Tetragonal Sc3Ni5B2 from first principles

The starting structure is that of Sc3Rh5B2 (P4/mbm), with Rh replaced by Ni.

VASP relaxed the atoms and the lattice in PBE, with PBE PAW potentials (B, Sc_sv, Ni_pv), a 520 eV cutoff, Gaussian smearing of 0.1 eV and 3×3×8 k-points along the computed cell's own vectors. The spins are collinear and spin–orbit coupling is left out, so no moment has an orbital part. An atom's moment is the part within a sphere round it, so the atoms' moments needn't add up to the cell's.

Computing times, on virtual CPUs of a shared server
Method | k-points | Work | Runs | Total CPU time
PBE (VASP) | 3×3×8 | 1 cell of 20 atoms, relaxed | 5 | 2.7 h
A total includes any relaxation, mostly from another method's geometry, and further runs for band edges, spin states, other properties or references, whose cells and meshes can differ.

The PBE formation energy is against the pure elements, each relaxed by the same method, and has no fitted corrections. In a test on known compounds, such values lay typically 0.05 eV per atom from measured enthalpies, and over 0.18 in one case of ten. It doesn't show whether the crystal is stable against other compounds.

The crystal is tetragonal, P4/mbm (No. 127), with a = 8.838 Å, c = 3.188 Å. These and the sites are of the conventional cell, and the computed one has 20 atoms.

Element | Site | Position | Spin moment in PBE (μB)
B | 4g | 0.3824, 0.1176, 0 | 0.00
Sc | 4g | 0.1761, 0.3239, 0 | 0.00
Sc | 2a | 0, 0, 0 | 0.00
Ni | 8j | 0.2318, 0.0699, 1/2 | 0.00
Ni | 2c | 0, 1/2, 1/2 | 0.00

Net spin moment of the 20-atom cell: PBE gives 0.00 μB
Formation energy: PBE gives −0.513 eV/atom
Volume: PBE gives 12.45 Å³ per atom

In PBE the state given has no atom with a moment of 0.1 μB or more, and no gap or one of under 0.1 eV. Its spins started with sizes of 1.5 μB on Ni. The crystal was first relaxed from a start with parallel spins, and two other patterns of signs were then tried at that geometry. Both ended with much the same moments as the first. An order that wasn't tried may lie lower. The relaxation kept the symmetry of the atoms and their starting spins. Any distortions of under 0.02 Å were then averaged out.